Relaxed structures: Co2Pt

Superlattices of Co2Pt and Co2Ni were built with (100) interfaces. Each has n planes of Pt and then n of Ni, and n was varied. Indices refer to the conventional cell of the ordered crystal (Pnma). On the cubic axes of the simpler crystal in which Co and Pt aren't told apart, (100) is of the type {110}. Each stands free: its atoms and lattice relaxed, so the two kinds of layer share one in-plane lattice. The two pure crystals are given unstrained, in the same structure.

Co2Pt (Pnma), spin-polarized, relaxed in PBEsol (VASP):
{"group": "Pnma", "cell": {"a": 5.142, "b": 3.676, "c": 7.692}, "sites": [["Co", "4c", 0.1153, 0.25, 0.756], ["Co", "4c", 0.1202, 0.25, 0.0806], ["Pt", "4c", 0.1341, 0.25, 0.4105]]}
